Relaxed structures: TiRhGe

Films of TiRhGe were cut with (10-10) or (11-20) faces. Each has the bulk's composition, and bare surfaces. Indices refer to the conventional cell of the ordered crystal (P63/mmc). The in-plane lattice was held at the bulk's, and all atoms relaxed.

TiRhGe (P63/mmc), relaxed in PBEsol:
{"group": "P6_3/mmc", "cell": {"a": 4.311, "c": 5.351}, "sites": [["Ge", "2d", "1/3", "2/3", 0.75], ["Rh", "2c", "1/3", "2/3", 0.25], ["Ti", "2a", 0, 0, 0]]}

TiRhGe (P63/mmc), relaxed in r2SCAN+D3(BJ):
{"group": "P6_3/mmc", "cell": {"a": 4.312, "c": 5.355}, "sites": [["Ge", "2d", "1/3", "2/3", 0.75], ["Rh", "2c", "1/3", "2/3", 0.25], ["Ti", "2a", 0, 0, 0]]}

The (10-10) surface of TiRhGe (P63/mmc), 11.2 Å film, relaxed in r2SCAN:
18
Lattice="4.329 0 0 0 5.4042 0 0 0 22.955" pbc="T T F"
Ge 0 4.053 6.463
Rh 0 1.351 6.569
Ti 2.165 2.743 7.619
Ti 2.165 5.363 7.619
Ge 0 1.351 8.953
Rh 0 4.053 9.041
Rh 2.165 1.351 10.174
Ge 2.165 4.053 10.246
Ti 0 0 11.477
Ti 0 2.702 11.477
Ge 2.165 1.351 12.709
Rh 2.165 4.053 12.781
Rh 0 1.351 13.914
Ge 0 4.053 14.002
Ti 2.165 0.041 15.336
Ti 2.165 2.661 15.336
Rh 0 4.053 16.386
Ge 0 1.351 16.492

The (10-10) surface of TiRhGe (P63/mmc), 11.2 Å film, relaxed in PBEsol:
18
Lattice="4.3106 0 0 0 5.3507 0 0 0 22.955" pbc="T T F"
Ge 0 4.013 6.477
Rh 0 1.338 6.597
Ti 2.155 2.711 7.64
Ti 2.155 5.315 7.64
Ge 0 1.338 8.973
Rh 0 4.013 9.045
Rh 2.155 1.338 10.186
Ge 2.155 4.013 10.248
Ti 0 0 11.477
Ti 0 2.675 11.477
Ge 2.155 1.338 12.706
Rh 2.155 4.013 12.769
Rh 0 1.338 13.91
Ge 0 4.013 13.982
Ti 2.155 0.035 15.315
Ti 2.155 2.64 15.315
Rh 0 4.013 16.358
Ge 0 1.338 16.478

The (10-10) surface of TiRhGe (P63/mmc), 11.2 Å film, relaxed in r2SCAN+D3(BJ):
18
Lattice="4.3122 0 0 0 5.3546 0 0 0 22.955" pbc="T T F"
Ge 0 4.016 6.463
Rh 0 1.339 6.568
Ti 2.156 2.716 7.628
Ti 2.156 5.316 7.628
Ge 0 1.339 8.954
Rh 0 4.016 9.042
Rh 2.156 1.339 10.179
Ge 2.156 4.016 10.25
Ti 0 0 11.477
Ti 0 2.677 11.477
Ge 2.156 1.339 12.705
Rh 2.156 4.016 12.776
Rh 0 1.339 13.913
Ge 0 4.016 14.001
Ti 2.156 0.039 15.327
Ti 2.156 2.638 15.327
Rh 0 4.016 16.387
Ge 0 1.339 16.492

The (11-20) surface of TiRhGe (P63/mmc), 8.6 Å film, relaxed in r2SCAN:
24
Lattice="5.4042 0 0 0 7.4981 0 0 0 19.4659" pbc="T T F"
Ge 1.351 1.465 6.31
Ge 4.053 6.034 6.31
Rh 4.053 1.026 6.495
Rh 1.351 6.472 6.495
Ti 0 3.749 6.669
Ti 2.702 3.749 6.669
Ti 0 0 8.552
Ti 2.702 0 8.552
Ge 4.053 2.483 8.584
Ge 1.351 5.015 8.584
Rh 1.351 2.466 8.756
Rh 4.053 5.032 8.756
Rh 4.053 1.283 10.71
Rh 1.351 6.215 10.71
Ge 1.351 1.266 10.882
Ti 0 3.749 10.914
Ti 2.702 3.749 10.914
Ge 4.053 6.232 10.882
Ti 0 0 12.797
Ti 2.702 0 12.797
Rh 1.351 2.723 12.971
Rh 4.053 4.775 12.971
Ge 4.053 2.285 13.156
Ge 1.351 5.214 13.156

The (11-20) surface of TiRhGe (P63/mmc), 8.6 Å film, relaxed in PBEsol:
24
Lattice="5.3507 0 0 0 7.4662 0 0 0 19.4659" pbc="T T F"
Ge 1.338 1.45 6.325
Ge 4.013 6.016 6.325
Rh 4.013 1.034 6.508
Rh 1.338 6.433 6.508
Ti 0 3.733 6.675
Ti 2.675 3.733 6.675
Ti 0 0 8.562
Ti 2.675 0 8.562
Ge 4.013 2.476 8.587
Ge 1.338 4.99 8.587
Rh 1.338 2.455 8.757
Rh 4.013 5.011 8.757
Rh 4.013 1.278 10.709
Rh 1.338 6.188 10.709
Ge 1.338 1.257 10.879
Ti 0 3.733 10.903
Ti 2.675 3.733 10.903
Ge 4.013 6.209 10.879
Ti 0 0 12.791
Ti 2.675 0 12.791
Rh 1.338 2.699 12.958
Rh 4.013 4.767 12.958
Ge 4.013 2.283 13.141
Ge 1.338 5.183 13.141

The (11-20) surface of TiRhGe (P63/mmc), 8.6 Å film, relaxed in r2SCAN+D3(BJ):
24
Lattice="5.3546 0 0 0 7.4689 0 0 0 19.4659" pbc="T T F"
Ge 1.339 1.457 6.307
Ge 4.016 6.012 6.307
Rh 4.016 1.028 6.492
Rh 1.339 6.441 6.492
Ti 0 3.734 6.665
Ti 2.677 3.734 6.665
Ti 0 0 8.557
Ti 2.677 0 8.557
Ge 4.016 2.475 8.584
Ge 1.339 4.994 8.584
Rh 1.339 2.454 8.755
Rh 4.016 5.015 8.755
Rh 4.016 1.281 10.711
Rh 1.339 6.188 10.711
Ge 1.339 1.26 10.882
Ti 0 3.734 10.909
Ti 2.677 3.734 10.909
Ge 4.016 6.209 10.882
Ti 0 0 12.801
Ti 2.677 0 12.801
Rh 1.339 2.707 12.974
Rh 4.016 4.762 12.974
Ge 4.016 2.278 13.159
Ge 1.339 5.191 13.159
